Ta3NbC4 (Cmmm)

The starting structure is that of TaC (Fm-3m), with 1/4 of the Ta replaced by Nb in one ordered arrangement.

Structure relaxed by PBEsol in the program GPAW. Relaxed separately: the machine-learned potential MACE-MPA-0.

Computing times, on virtual CPUs of a shared server
Method | k-points | One run
PBEsol (GPAW) | 7×7×12 | 3.8 min on 2 CPUs
SCAN (VASP) | 7×7×12 | not given
MACE-MPA-0 | n/a | under 1 s on 1 CPU
One run is the wall time to compute the 8-atom cell from scratch, at fixed geometry with those k-points, plus any analysis of its bands, orbitals and charges, which differs between methods.

The density of states is a broadened average over interpolated bands, and can be 20% or more from the value at the Fermi level itself. The formation energy's elemental references include diamond-cubic C.

The crystal is orthorhombic (Cmmm). Its primitive cell in JSON:
{"lattice_angstrom": [[-5.4377, 0.0002, 0.0], [1.8062, -5.129, 0.0], [0.0, 0.0, 3.1457]], "species": ["C", "C", "C", "C", "Nb", "Ta", "Ta", "Ta"], "fractional": [[0.7483, 0.7483, 0.0], [0.2508, 0.7492, 0.5], [0.7492, 0.2508, 0.5], [0.2517, 0.2517, 0.0], [0.0, 0.0, 0.5], [0.0, 0.5, 0.0], [0.5, 0.5, 0.5], [0.5, 0.0, 0.0]]}

Formation energy (eV/atom): PBEsol gives −0.671, MACE-MPA-0 gives −0.615
Volume per atom (Å³): PBEsol gives 10.97, MACE-MPA-0 gives 11.25
Bulk modulus (GPa): MACE-MPA-0 gives 373
Density of states at E_F (states/eV per atom): PBEsol gives 0.32

It has no band gap in PBEsol, and the states at the Fermi level are mainly Ta d and Nb d.

At 0 K, MACE-MPA-0 finds no imaginary vibration in a supercell of 64 atoms.